Relaxed structures: In4AlAs3Sb2

In In4AlAs3Sb2, every As atom was replaced by N or P. Each began in the structure of In4AlAs3Sb2, and the atoms and the lattice relaxed within its symmetry.

In4AlAs3Sb2 (Imm2), relaxed in PBEsol:
{"group": "Imm2", "cell": {"a": 4.368, "b": 4.388, "c": 30.794}, "sites": [["Al", "2a", 0, 0, 0.0586], ["As", "2b", 0, 0.5, 0.1975], ["As", "2b", 0, 0.5, 0.6], ["As", "2b", 0, 0.5, 0.7944], ["In", "2a", 0, 0, 0.2457], ["In", "2a", 0, 0, 0.4538], ["In", "2a", 0, 0, 0.6489], ["In", "2a", 0, 0, 0.8427], ["Sb", "2b", 0, 0.5, 0.0098], ["Sb", "2b", 0, 0.5, 0.3986]]}

In4AlAs3Sb2 (Imm2), relaxed in HSE06:
{"group": "Imm2", "cell": {"a": 4.38, "b": 4.397, "c": 30.954}, "sites": [["Al", "2b", 0, 0.5, 0.0583], ["As", "2a", 0, 0, 0.1974], ["As", "2a", 0, 0, 0.5999], ["As", "2a", 0, 0, 0.7945], ["In", "2b", 0, 0.5, 0.2458], ["In", "2b", 0, 0.5, 0.4539], ["In", "2b", 0, 0.5, 0.6489], ["In", "2b", 0, 0.5, 0.8429], ["Sb", "2a", 0, 0, 0.0098], ["Sb", "2a", 0, 0, 0.3986]]}

In4AlAs3Sb2 (Imm2), relaxed in r2SCAN50:
{"group": "Imm2", "cell": {"a": 4.321, "b": 4.336, "c": 30.662}, "sites": [["Al", "2b", 0, 0.5, 0.0583], ["As", "2a", 0, 0, 0.1976], ["As", "2a", 0, 0, 0.6002], ["As", "2a", 0, 0, 0.7945], ["In", "2b", 0, 0.5, 0.2459], ["In", "2b", 0, 0.5, 0.4536], ["In", "2b", 0, 0.5, 0.6491], ["In", "2b", 0, 0.5, 0.8429], ["Sb", "2a", 0, 0, 0.0094], ["Sb", "2a", 0, 0, 0.3985]]}

In4AlN3Sb2 (Imm2), unstable to distortion according to a learned potential, relaxed in PBEsol:
{"group": "Imm2", "cell": {"a": 3.337, "b": 3.421, "c": 35.991}, "sites": [["Al", "2a", 0, 0, 0.0966], ["In", "2a", 0, 0, 0.2334], ["In", "2a", 0, 0, 0.4535], ["In", "2a", 0, 0, 0.6605], ["In", "2a", 0, 0, 0.8066], ["N", "2b", 0, 0.5, 0.197], ["N", "2b", 0, 0.5, 0.6227], ["N", "2b", 0, 0.5, 0.7703], ["Sb", "2b", 0, 0.5, 0.037], ["Sb", "2b", 0, 0.5, 0.3723]]}

In4AlN3Sb2 (Imm2), unstable to distortion according to a learned potential, relaxed in HSE06:
{"group": "Imm2", "cell": {"a": 3.349, "b": 3.44, "c": 36.324}, "sites": [["Al", "2b", 0, 0.5, 0.0982], ["In", "2b", 0, 0.5, 0.2329], ["In", "2b", 0, 0.5, 0.4537], ["In", "2b", 0, 0.5, 0.6611], ["In", "2b", 0, 0.5, 0.8049], ["N", "2a", 0, 0, 0.197], ["N", "2a", 0, 0, 0.624], ["N", "2a", 0, 0, 0.7692], ["Sb", "2a", 0, 0, 0.0396], ["Sb", "2a", 0, 0, 0.3695]]}

In4AlP3Sb2 (Imm2), relaxed in PBEsol:
{"group": "Imm2", "cell": {"a": 4.271, "b": 4.299, "c": 30.181}, "sites": [["Al", "2a", 0, 0, 0.0628], ["In", "2a", 0, 0, 0.2441], ["In", "2a", 0, 0, 0.4539], ["In", "2a", 0, 0, 0.6502], ["In", "2a", 0, 0, 0.8384], ["P", "2b", 0, 0.5, 0.1974], ["P", "2b", 0, 0.5, 0.6028], ["P", "2b", 0, 0.5, 0.7915], ["Sb", "2b", 0, 0.5, 0.0121], ["Sb", "2b", 0, 0.5, 0.3966]]}

In4AlP3Sb2 (Imm2), relaxed in r2SCAN50:
{"group": "Imm2", "cell": {"a": 4.237, "b": 4.26, "c": 30.072}, "sites": [["Al", "2b", 0, 0.5, 0.0622], ["In", "2b", 0, 0.5, 0.2445], ["In", "2b", 0, 0.5, 0.4537], ["In", "2b", 0, 0.5, 0.6503], ["In", "2b", 0, 0.5, 0.839], ["P", "2a", 0, 0, 0.1976], ["P", "2a", 0, 0, 0.6027], ["P", "2a", 0, 0, 0.7919], ["Sb", "2a", 0, 0, 0.0115], ["Sb", "2a", 0, 0, 0.3967]]}

In4AlP3Sb2 (Imm2), held on the lattice of In4AlAs3Sb2, relaxed in r2SCAN:
{"group": "Imm2", "cell": {"a": 4.382, "b": 4.401, "c": 30.963}, "sites": [["Al", "2b", 0, 0.5, 0.0624], ["In", "2b", 0, 0.5, 0.2443], ["In", "2b", 0, 0.5, 0.4539], ["In", "2b", 0, 0.5, 0.6503], ["In", "2b", 0, 0.5, 0.8388], ["P", "2a", 0, 0, 0.1974], ["P", "2a", 0, 0, 0.6027], ["P", "2a", 0, 0, 0.7916], ["Sb", "2a", 0, 0, 0.0119], ["Sb", "2a", 0, 0, 0.3966]]}

In4AlP3Sb2 (Imm2), held on the lattice of In4AlAs3Sb2, relaxed in PBEsol:
{"group": "Imm2", "cell": {"a": 4.368, "b": 4.388, "c": 30.794}, "sites": [["Al", "2a", 0, 0, 0.0626], ["In", "2a", 0, 0, 0.2442], ["In", "2a", 0, 0, 0.4539], ["In", "2a", 0, 0, 0.6504], ["In", "2a", 0, 0, 0.8386], ["P", "2b", 0, 0.5, 0.1974], ["P", "2b", 0, 0.5, 0.6029], ["P", "2b", 0, 0.5, 0.7915], ["Sb", "2b", 0, 0.5, 0.0119], ["Sb", "2b", 0, 0.5, 0.3966]]}

In4AlP3Sb2 (Imm2), held on the lattice of In4AlAs3Sb2, relaxed in HSE06:
{"group": "Imm2", "cell": {"a": 4.38, "b": 4.397, "c": 30.953}, "sites": [["Al", "2b", 0, 0.5, 0.0622], ["In", "2b", 0, 0.5, 0.2444], ["In", "2b", 0, 0.5, 0.4539], ["In", "2b", 0, 0.5, 0.6503], ["In", "2b", 0, 0.5, 0.839], ["P", "2a", 0, 0, 0.1974], ["P", "2a", 0, 0, 0.6027], ["P", "2a", 0, 0, 0.7917], ["Sb", "2a", 0, 0, 0.0117], ["Sb", "2a", 0, 0, 0.3967]]}
